Relaxed structures: GaAl3AsSb3

In GaAl3AsSb3, every Sb atom was replaced by P or Bi. Each began in the structure of GaAl3AsSb3, and the atoms and the lattice relaxed within its symmetry.

GaAl3AsSb3 (P3m1), relaxed in optB88-vdW (VASP):
{"group": "P3m1", "cell": {"a": 4.308, "c": 14.204}, "sites": [["Al", "1a", 0, 0, 0.254], ["Al", "1c", "2/3", "1/3", 0.511], ["Al", "1c", "2/3", "1/3", 0.9969], ["As", "1c", "2/3", "1/3", 0.6869], ["Ga", "1a", 0, 0, 0.7407], ["Sb", "1a", 0, 0, 0.4435], ["Sb", "1a", 0, 0, 0.9305], ["Sb", "1c", "2/3", "1/3", 0.1868]]}

GaAl3AsSb3 (P3m1), relaxed in HISS+SOC (our DFT code):
{"group": "P3m1", "cell": {"a": 4.247, "c": 14.01}, "sites": [["Al", "1a", 0, 0, 0.2538], ["Al", "1c", "2/3", "1/3", 0.5113], ["Al", "1c", "2/3", "1/3", 0.9966], ["As", "1c", "2/3", "1/3", 0.6875], ["Ga", "1a", 0, 0, 0.7409], ["Sb", "1a", 0, 0, 0.4436], ["Sb", "1a", 0, 0, 0.9299], ["Sb", "1c", "2/3", "1/3", 0.1866]]}

GaAl3AsSb3 (P3m1), relaxed in LDA (CP2K):
{"group": "P3m1", "cell": {"a": 4.22, "c": 13.919}, "sites": [["Al", "1a", 0, 0, 0.2538], ["Al", "1c", "2/3", "1/3", 0.5112], ["Al", "1c", "2/3", "1/3", 0.9965], ["As", "1c", "2/3", "1/3", 0.6877], ["Ga", "1a", 0, 0, 0.7407], ["Sb", "1a", 0, 0, 0.4435], ["Sb", "1a", 0, 0, 0.9301], ["Sb", "1c", "2/3", "1/3", 0.1866]]}

GaAl3AsP3 (P3m1), relaxed in r2SCAN (our DFT code):
{"group": "P3m1", "cell": {"a": 3.897, "c": 12.817}, "sites": [["Al", "1a", 0, 0, 0.2484], ["Al", "1c", "2/3", "1/3", 0.0014], ["Al", "1c", "2/3", "1/3", 0.4948], ["As", "1c", "2/3", "1/3", 0.687], ["Ga", "1a", 0, 0, 0.756], ["P", "1a", 0, 0, 0.4344], ["P", "1a", 0, 0, 0.9409], ["P", "1c", "2/3", "1/3", 0.1873]]}

GaAl3AsP3 (P3m1), relaxed in PBEsol (our DFT code):
{"group": "P3m1", "cell": {"a": 3.892, "c": 12.787}, "sites": [["Al", "1a", 0, 0, 0.2483], ["Al", "1c", "2/3", "1/3", 0.0014], ["Al", "1c", "2/3", "1/3", 0.4946], ["As", "1c", "2/3", "1/3", 0.6871], ["Ga", "1a", 0, 0, 0.7562], ["P", "1a", 0, 0, 0.4343], ["P", "1a", 0, 0, 0.941], ["P", "1c", "2/3", "1/3", 0.1874]]}

GaAl3AsP3 (P3m1), relaxed in optB88-vdW (VASP):
{"group": "P3m1", "cell": {"a": 3.918, "c": 12.902}, "sites": [["Al", "1a", 0, 0, 0.2483], ["Al", "1c", "2/3", "1/3", 0.002], ["Al", "1c", "2/3", "1/3", 0.4939], ["As", "1c", "2/3", "1/3", 0.6862], ["Ga", "1a", 0, 0, 0.7567], ["P", "1a", 0, 0, 0.4337], ["P", "1a", 0, 0, 0.942], ["P", "1c", "2/3", "1/3", 0.1875]]}

GaAl3AsP3 (P3m1), relaxed in r2SCAN+SOC (our DFT code):
{"group": "P3m1", "cell": {"a": 3.897, "c": 12.817}, "sites": [["Al", "1a", 0, 0, 0.2484], ["Al", "1c", "2/3", "1/3", 0.0014], ["Al", "1c", "2/3", "1/3", 0.4948], ["As", "1c", "2/3", "1/3", 0.687], ["Ga", "1a", 0, 0, 0.756], ["P", "1a", 0, 0, 0.4344], ["P", "1a", 0, 0, 0.9409], ["P", "1c", "2/3", "1/3", 0.1873]]}

GaAl3AsP3 (P3m1), relaxed in SCAN+rVV10 (VASP):
{"group": "P3m1", "cell": {"a": 3.883, "c": 12.773}, "sites": [["Al", "1a", 0, 0, 0.2486], ["Al", "1c", "2/3", "1/3", 0.0017], ["Al", "1c", "2/3", "1/3", 0.4946], ["As", "1c", "2/3", "1/3", 0.6866], ["Ga", "1a", 0, 0, 0.7556], ["P", "1a", 0, 0, 0.4345], ["P", "1a", 0, 0, 0.9409], ["P", "1c", "2/3", "1/3", 0.1877]]}

GaAl3AsP3 (P3m1), relaxed in HSE06 (our DFT code):
{"group": "P3m1", "cell": {"a": 3.9, "c": 12.811}, "sites": [["Al", "1a", 0, 0, 0.2483], ["Al", "1c", "2/3", "1/3", 0.0016], ["Al", "1c", "2/3", "1/3", 0.4943], ["As", "1c", "2/3", "1/3", 0.6867], ["Ga", "1a", 0, 0, 0.756], ["P", "1a", 0, 0, 0.4342], ["P", "1a", 0, 0, 0.9414], ["P", "1c", "2/3", "1/3", 0.1876]]}

GaAl3AsP3 (P3m1), relaxed in HISS+SOC (our DFT code):
{"group": "P3m1", "cell": {"a": 3.883, "c": 12.761}, "sites": [["Al", "1a", 0, 0, 0.2484], ["Al", "1c", "2/3", "1/3", 0.0013], ["Al", "1c", "2/3", "1/3", 0.4948], ["As", "1c", "2/3", "1/3", 0.6872], ["Ga", "1a", 0, 0, 0.7559], ["P", "1a", 0, 0, 0.4344], ["P", "1a", 0, 0, 0.9408], ["P", "1c", "2/3", "1/3", 0.1874]]}

GaAl3AsBi3 (P3m1), relaxed in PBEsol (our DFT code):
{"group": "P3m1", "cell": {"a": 4.359, "c": 14.387}, "sites": [["Al", "1a", 0, 0, 0.2558], ["Al", "1c", "2/3", "1/3", 0.5165], ["Al", "1c", "2/3", "1/3", 0.9951], ["As", "1c", "2/3", "1/3", 0.6886], ["Bi", "1a", 0, 0, 0.446], ["Bi", "1a", 0, 0, 0.9266], ["Bi", "1c", "2/3", "1/3", 0.1862], ["Ga", "1a", 0, 0, 0.7354]]}

GaAl3AsBi3 (P3m1), relaxed in optB88-vdW (VASP):
{"group": "P3m1", "cell": {"a": 4.409, "c": 14.553}, "sites": [["Al", "1a", 0, 0, 0.2556], ["Al", "1c", "2/3", "1/3", 0.5154], ["Al", "1c", "2/3", "1/3", 0.9956], ["As", "1c", "2/3", "1/3", 0.6872], ["Bi", "1a", 0, 0, 0.4456], ["Bi", "1a", 0, 0, 0.9279], ["Bi", "1c", "2/3", "1/3", 0.1865], ["Ga", "1a", 0, 0, 0.7363]]}

GaAl3AsBi3 (P3m1), relaxed in r2SCAN+SOC (our DFT code):
{"group": "P3m1", "cell": {"a": 4.374, "c": 14.422}, "sites": [["Al", "1a", 0, 0, 0.2558], ["Al", "1c", "2/3", "1/3", 0.5164], ["Al", "1c", "2/3", "1/3", 0.9952], ["As", "1c", "2/3", "1/3", 0.6881], ["Bi", "1a", 0, 0, 0.4459], ["Bi", "1a", 0, 0, 0.9271], ["Bi", "1c", "2/3", "1/3", 0.1864], ["Ga", "1a", 0, 0, 0.7354]]}

GaAl3AsBi3 (P3m1), relaxed in SCAN+rVV10 (VASP):
{"group": "P3m1", "cell": {"a": 4.347, "c": 14.35}, "sites": [["Al", "1a", 0, 0, 0.2552], ["Al", "1c", "2/3", "1/3", 0.5154], ["Al", "1c", "2/3", "1/3", 0.9955], ["As", "1c", "2/3", "1/3", 0.6878], ["Bi", "1a", 0, 0, 0.4453], ["Bi", "1a", 0, 0, 0.9274], ["Bi", "1c", "2/3", "1/3", 0.1861], ["Ga", "1a", 0, 0, 0.7375]]}

GaAl3AsBi3 (P3m1), relaxed in HSE06 (our DFT code):
{"group": "P3m1", "cell": {"a": 4.367, "c": 14.396}, "sites": [["Al", "1a", 0, 0, 0.2552], ["Al", "1c", "2/3", "1/3", 0.5149], ["Al", "1c", "2/3", "1/3", 0.9958], ["As", "1c", "2/3", "1/3", 0.6873], ["Bi", "1a", 0, 0, 0.4456], ["Bi", "1a", 0, 0, 0.928], ["Bi", "1c", "2/3", "1/3", 0.1867], ["Ga", "1a", 0, 0, 0.7368]]}

GaAl3AsBi3 (P3m1), relaxed in HISS+SOC (our DFT code):
{"group": "P3m1", "cell": {"a": 4.34, "c": 14.329}, "sites": [["Al", "1a", 0, 0, 0.2554], ["Al", "1c", "2/3", "1/3", 0.5152], ["Al", "1c", "2/3", "1/3", 0.9955], ["As", "1c", "2/3", "1/3", 0.6876], ["Bi", "1a", 0, 0, 0.4455], ["Bi", "1a", 0, 0, 0.9276], ["Bi", "1c", "2/3", "1/3", 0.1865], ["Ga", "1a", 0, 0, 0.7369]]}

GaAl3AsBi3 (P3m1), relaxed in LDA (CP2K):
{"group": "P3m1", "cell": {"a": 4.31, "c": 14.222}, "sites": [["Al", "1a", 0, 0, 0.2553], ["Al", "1c", "2/3", "1/3", 0.5151], ["Al", "1c", "2/3", "1/3", 0.9954], ["As", "1c", "2/3", "1/3", 0.6879], ["Bi", "1a", 0, 0, 0.4456], ["Bi", "1a", 0, 0, 0.9277], ["Bi", "1c", "2/3", "1/3", 0.1865], ["Ga", "1a", 0, 0, 0.7367]]}

GaAl3AsBi3 (P3m1), held on the lattice of GaAl3AsSb3, relaxed in r2SCAN (our DFT code):
{"group": "P3m1", "cell": {"a": 4.272, "c": 14.077}, "sites": [["Al", "1a", 0, 0, 0.2555], ["Al", "1c", "2/3", "1/3", 0.5158], ["Al", "1c", "2/3", "1/3", 0.9955], ["As", "1c", "2/3", "1/3", 0.6885], ["Bi", "1a", 0, 0, 0.4455], ["Bi", "1a", 0, 0, 0.927], ["Bi", "1c", "2/3", "1/3", 0.1861], ["Ga", "1a", 0, 0, 0.7364]]}

GaAl3AsBi3 (P3m1), held on the lattice of GaAl3AsSb3, relaxed in PBEsol (our DFT code):
{"group": "P3m1", "cell": {"a": 4.259, "c": 14.029}, "sites": [["Al", "1a", 0, 0, 0.2559], ["Al", "1c", "2/3", "1/3", 0.5169], ["Al", "1c", "2/3", "1/3", 0.9951], ["As", "1c", "2/3", "1/3", 0.69], ["Bi", "1a", 0, 0, 0.4459], ["Bi", "1a", 0, 0, 0.9259], ["Bi", "1c", "2/3", "1/3", 0.1857], ["Ga", "1a", 0, 0, 0.7349]]}

GaAl3AsBi3 (P3m1), held on the lattice of GaAl3AsSb3, relaxed in optB88-vdW (VASP):
{"group": "P3m1", "cell": {"a": 4.309, "c": 14.198}, "sites": [["Al", "1a", 0, 0, 0.2557], ["Al", "1c", "2/3", "1/3", 0.5157], ["Al", "1c", "2/3", "1/3", 0.9956], ["As", "1c", "2/3", "1/3", 0.6884], ["Bi", "1a", 0, 0, 0.4454], ["Bi", "1a", 0, 0, 0.9273], ["Bi", "1c", "2/3", "1/3", 0.1862], ["Ga", "1a", 0, 0, 0.7359]]}

GaAl3AsBi3 (P3m1), held on the lattice of GaAl3AsSb3, relaxed in r2SCAN+SOC (our DFT code):
{"group": "P3m1", "cell": {"a": 4.272, "c": 14.076}, "sites": [["Al", "1a", 0, 0, 0.2558], ["Al", "1c", "2/3", "1/3", 0.5165], ["Al", "1c", "2/3", "1/3", 0.9952], ["As", "1c", "2/3", "1/3", 0.6892], ["Bi", "1a", 0, 0, 0.4456], ["Bi", "1a", 0, 0, 0.9266], ["Bi", "1c", "2/3", "1/3", 0.1859], ["Ga", "1a", 0, 0, 0.7353]]}

GaAl3AsBi3 (P3m1), held on the lattice of GaAl3AsSb3, relaxed in SCAN+rVV10 (VASP):
{"group": "P3m1", "cell": {"a": 4.26, "c": 14.041}, "sites": [["Al", "1a", 0, 0, 0.2552], ["Al", "1c", "2/3", "1/3", 0.5159], ["Al", "1c", "2/3", "1/3", 0.9955], ["As", "1c", "2/3", "1/3", 0.6889], ["Bi", "1a", 0, 0, 0.4453], ["Bi", "1a", 0, 0, 0.9269], ["Bi", "1c", "2/3", "1/3", 0.1857], ["Ga", "1a", 0, 0, 0.7368]]}

GaAl3AsBi3 (P3m1), held on the lattice of GaAl3AsSb3, relaxed in HSE06 (our DFT code):
{"group": "P3m1", "cell": {"a": 4.27, "c": 14.06}, "sites": [["Al", "1a", 0, 0, 0.2553], ["Al", "1c", "2/3", "1/3", 0.5153], ["Al", "1c", "2/3", "1/3", 0.9957], ["As", "1c", "2/3", "1/3", 0.6885], ["Bi", "1a", 0, 0, 0.4454], ["Bi", "1a", 0, 0, 0.9274], ["Bi", "1c", "2/3", "1/3", 0.1863], ["Ga", "1a", 0, 0, 0.7364]]}

GaAl3AsBi3 (P3m1), held on the lattice of GaAl3AsSb3, relaxed in HISS+SOC (our DFT code):
{"group": "P3m1", "cell": {"a": 4.248, "c": 14.005}, "sites": [["Al", "1a", 0, 0, 0.2554], ["Al", "1c", "2/3", "1/3", 0.5154], ["Al", "1c", "2/3", "1/3", 0.9956], ["As", "1c", "2/3", "1/3", 0.6886], ["Bi", "1a", 0, 0, 0.4453], ["Bi", "1a", 0, 0, 0.9272], ["Bi", "1c", "2/3", "1/3", 0.1861], ["Ga", "1a", 0, 0, 0.7366]]}
